Relaxed structures: BiRuLa2O6

Hydrostatic pressure was applied to BiRuLa2O6. The atoms and the lattice relaxed at each pressure.

BiRuLa2O6 (R3), at 2.5 GPa, spin-polarized, relaxed in PBE (VASP) (doubtful: the cells may differ in a second way, such as a distortion that only some of them made, so their differences needn't come from the stated change):
{"group": "R3", "cell": {"a": 6.121, "c": 13.47}, "sites": [["Bi", "3a", 0, 0, 0.5154], ["La", "3a", 0, 0, 0.2436], ["La", "3a", 0, 0, 0.7869], ["O", "9b", 0.0333, 0.7385, 0.1007], ["O", "9b", 0.0719, 0.3719, 0.5968], ["Ru", "3a", 0, 0, 0.0154]]}

BiRuLa2O6 (R3), at 2.5 GPa, spin-polarized, relaxed in vdW-DF-C09 (SIESTA) (doubtful):
{"group": "R3", "cell": {"a": 6.103, "c": 13.154}, "sites": [["Bi", "3a", 0, 0, 0.5154], ["La", "3a", 0, 0, 0.2478], ["La", "3a", 0, 0, 0.7831], ["O", "9b", 0.0341, 0.7392, 0.0997], ["O", "9b", 0.0727, 0.372, 0.5977], ["Ru", "3a", 0, 0, 0.0154]]}

BiRuLa2O6 (R3), at 5 GPa, spin-polarized, relaxed in PBE (VASP) (doubtful: the cells may differ in a second way, such as a distortion that only some of them made, so their differences needn't come from the stated change):
{"group": "R3", "cell": {"a": 6.096, "c": 13.302}, "sites": [["Bi", "3a", 0, 0, 0.5154], ["La", "3a", 0, 0, 0.2454], ["La", "3a", 0, 0, 0.7851], ["O", "9b", 0.0344, 0.7379, 0.1001], ["O", "9b", 0.0707, 0.3697, 0.5974], ["Ru", "3a", 0, 0, 0.0153]]}

BiRuLa2O6 (R3), at 5 GPa, spin-polarized, relaxed in vdW-DF-C09 (SIESTA) (doubtful):
{"group": "R3", "cell": {"a": 6.08, "c": 13.03}, "sites": [["Bi", "3a", 0, 0, 0.5154], ["La", "3a", 0, 0, 0.2488], ["La", "3a", 0, 0, 0.7819], ["O", "9b", 0.0349, 0.7386, 0.0993], ["O", "9b", 0.0721, 0.3706, 0.5982], ["Ru", "3a", 0, 0, 0.0154]]}

BiRuLa2O6 (R3), at 7.5 GPa, spin-polarized, relaxed in PBE (VASP) (doubtful: the cells may differ in a second way, such as a distortion that only some of them made, so their differences needn't come from the stated change):
{"group": "R3", "cell": {"a": 6.075, "c": 13.156}, "sites": [["Bi", "3a", 0, 0, 0.5152], ["La", "3a", 0, 0, 0.2468], ["La", "3a", 0, 0, 0.7837], ["O", "9b", 0.0347, 0.737, 0.0998], ["O", "9b", 0.0702, 0.3684, 0.5978], ["Ru", "3a", 0, 0, 0.0154]]}

BiRuLa2O6 (R3), at 7.5 GPa, spin-polarized, relaxed in vdW-DF-C09 (SIESTA) (doubtful):
{"group": "R3", "cell": {"a": 6.058, "c": 12.912}, "sites": [["Bi", "3a", 0, 0, 0.5153], ["La", "3a", 0, 0, 0.2499], ["La", "3a", 0, 0, 0.7808], ["O", "9b", 0.0353, 0.7379, 0.099], ["O", "9b", 0.0713, 0.3692, 0.5985], ["Ru", "3a", 0, 0, 0.0154]]}

BiRuLa2O6 (R3), at 10 GPa, spin-polarized, relaxed in PBE (VASP) (doubtful: the cells may differ in a second way, such as a distortion that only some of them made, so their differences needn't come from the stated change):
{"group": "R3", "cell": {"a": 6.055, "c": 13.029}, "sites": [["Bi", "3a", 0, 0, 0.5154], ["La", "3a", 0, 0, 0.248], ["La", "3a", 0, 0, 0.7825], ["O", "9b", 0.0342, 0.6311, 0.766], ["O", "9b", 0.0697, 0.3673, 0.5982], ["Ru", "3a", 0, 0, 0.0154]]}

BiRuLa2O6 (R3), at 10 GPa, spin-polarized, relaxed in vdW-DF-C09 (SIESTA) (doubtful):
{"group": "R3", "cell": {"a": 6.04, "c": 12.803}, "sites": [["Bi", "3a", 0, 0, 0.5154], ["La", "3a", 0, 0, 0.2507], ["La", "3a", 0, 0, 0.7799], ["O", "9b", 0.035, 0.631, 0.7654], ["O", "9b", 0.0707, 0.3683, 0.5988], ["Ru", "3a", 0, 0, 0.0154]]}
